Relaxed structures: Ba6Mg7

In Ba6Mg7, one Mg atom in 14 (3-fold site) was replaced by In or Pb. All runs used one cell of 26 atoms, in which the atoms and the lattice relaxed.

Ba6Mg7 (R-3m), relaxed in r2SCAN:
{"group": "R-3m", "cell": {"a": 6.814, "c": 37.955}, "sites": [["Ba", "6c", 0, 0, 0.1756], ["Ba", "6c", 0, 0, 0.3447], ["Ba", "6c", 0, 0, 0.4449], ["Mg", "3a", 0, 0, 0], ["Mg", "18h", 0.0181, 0.509, 0.5966]]}

Ba6Mg7 (R-3m), relaxed in PBEsol:
{"group": "R-3m", "cell": {"a": 6.66, "c": 37.053}, "sites": [["Ba", "6c", 0, 0, 0.1723], ["Ba", "6c", 0, 0, 0.3458], ["Ba", "6c", 0, 0, 0.447], ["Mg", "3a", 0, 0, 0], ["Mg", "18h", 0.0123, 0.5062, 0.5956]]}

In substituting for Mg (3-fold site) in Ba6Mg7 (R-3m), 1 in 14, relaxed in r2SCAN:
26
Lattice="3.4197 -5.883 0.0246 -3.385 -5.8629 0 -0.0804 -3.8622 -25.1915" pbc="T T T"
Mg 3.313 -9.73 -25.151
Ba -0.08 -11.68 -24.731
Mg -1.874 -8.787 -22.501
Mg 1.7 -8.799 -22.499
Mg -0.098 -5.709 -22.501
Ba -0.076 -11.682 -20.937
Ba -0.033 -7.798 -19.094
Ba -0.116 -3.842 -18.474
Ba 0.008 -11.731 -16.741
Mg -1.585 -8.747 -15.256
In 1.61 -8.747 -15.254
Mg 0.012 -5.979 -15.256
Ba 0.01 -11.732 -13.055
Mg 0.031 -7.835 -12.636
Ba -0.049 -3.881 -12.212
Mg 0.001 -9.673 -9.957
Mg -1.607 -6.889 -9.999
Mg 1.607 -6.89 -9.957
Ba -0.011 -3.902 -8.387
Ba 0.029 -11.743 -6.642
Ba 0.006 -7.821 -5.984
Ba -0.011 -3.902 -4.224
Mg 0.004 -9.877 -2.629
Mg -1.793 -6.782 -2.634
Mg 1.786 -6.791 -2.629
Ba -0.016 -3.899 -0.412

In substituting for Mg (3-fold site) in Ba6Mg7 (R-3m), 1 in 14, relaxed in PBEsol:
26
Lattice="3.3275 -5.7472 0.0125 -3.3135 -5.7392 0 -0.0423 -3.8017 -24.6489" pbc="T T T"
Mg 3.265 -9.538 -24.625
Ba -0.05 -11.449 -24.172
Mg -1.772 -8.609 -21.99
Mg 1.667 -8.614 -21.984
Mg -0.058 -5.639 -21.99
Ba -0.048 -11.451 -20.425
Ba -0.007 -7.648 -18.606
Ba -0.063 -3.79 -18.202
Ba -0.001 -11.478 -16.472
Mg -1.593 -8.574 -14.954
In 1.603 -8.578 -14.971
Mg 0.002 -5.811 -14.954
Ba 0.01 -11.484 -12.818
Mg 0.039 -7.675 -12.367
Ba -0.036 -3.806 -11.903
Mg 0.003 -9.499 -9.711
Mg -1.591 -6.734 -9.73
Mg 1.601 -6.732 -9.711
Ba 0 -3.826 -8.13
Ba 0.01 -11.484 -6.398
Ba -0.001 -7.652 -5.961
Ba -0.013 -3.818 -4.206
Mg -0.007 -9.632 -2.62
Mg -1.728 -6.655 -2.623
Mg 1.712 -6.656 -2.62
Ba -0.014 -3.818 -0.446

Pb substituting for Mg (3-fold site) in Ba6Mg7 (R-3m), 1 in 14, relaxed in r2SCAN:
26
Lattice="3.4915 -5.9033 0.0459 -3.3666 -5.8312 0 -0.1293 -3.8128 -25.0698" pbc="T T T"
Mg 3.323 -9.693 -25
Ba -0.081 -11.616 -24.596
Mg 1.698 -8.755 -22.375
Mg -1.91 -8.708 -22.36
Mg -0.147 -5.654 -22.36
Ba -0.079 -11.617 -20.81
Ba -0.037 -7.754 -18.949
Ba -0.159 -3.796 -18.375
Ba 0.055 -11.694 -16.612
Mg -1.57 -8.703 -15.209
Mg 0.019 -5.951 -15.209
Pb 1.721 -8.768 -15.13
Ba 0.066 -11.7 -13.009
Mg 0.05 -7.804 -12.588
Ba -0.051 -3.858 -12.15
Mg -1.584 -6.86 -9.971
Mg 0.054 -9.652 -9.898
Mg 1.652 -6.883 -9.898
Ba 0.008 -3.892 -8.349
Ba 0.113 -11.727 -6.596
Ba 0.048 -7.803 -5.958
Ba 0.001 -3.888 -4.202
Mg 0.065 -9.859 -2.609
Mg 1.838 -6.789 -2.609
Mg -1.779 -6.748 -2.606
Ba -0.005 -3.884 -0.395

Pb substituting for Mg (3-fold site) in Ba6Mg7 (R-3m), 1 in 14, relaxed in PBEsol:
26
Lattice="3.374 -5.7632 0.0175 -3.3041 -5.7229 0 -0.0425 -3.7907 -24.5867" pbc="T T T"
Mg 3.313 -9.543 -24.554
Ba -0.013 -11.438 -24.108
Mg -1.755 -8.586 -21.918
Mg 1.703 -8.613 -21.927
Mg -0.05 -5.633 -21.918
Ba -0.012 -11.439 -20.371
Ba 0.019 -7.641 -18.515
Ba -0.052 -3.785 -18.181
Ba 0.039 -11.468 -16.404
Mg -1.582 -8.56 -14.926
Pb 1.699 -8.611 -14.905
Mg 0.014 -5.795 -14.926
Ba 0.058 -11.479 -12.819
Mg 0.042 -7.655 -12.34
Ba -0.039 -3.792 -11.857
Mg 0.041 -9.498 -9.692
Mg -1.583 -6.717 -9.708
Mg 1.638 -6.732 -9.692
Ba 0.021 -3.828 -8.11
Ba 0.065 -11.483 -6.374
Ba 0.026 -7.646 -5.954
Ba 0.001 -3.816 -4.201
Mg 0.039 -9.63 -2.616
Mg 1.751 -6.664 -2.616
Mg -1.711 -6.643 -2.61
Ba 0.002 -3.816 -0.442
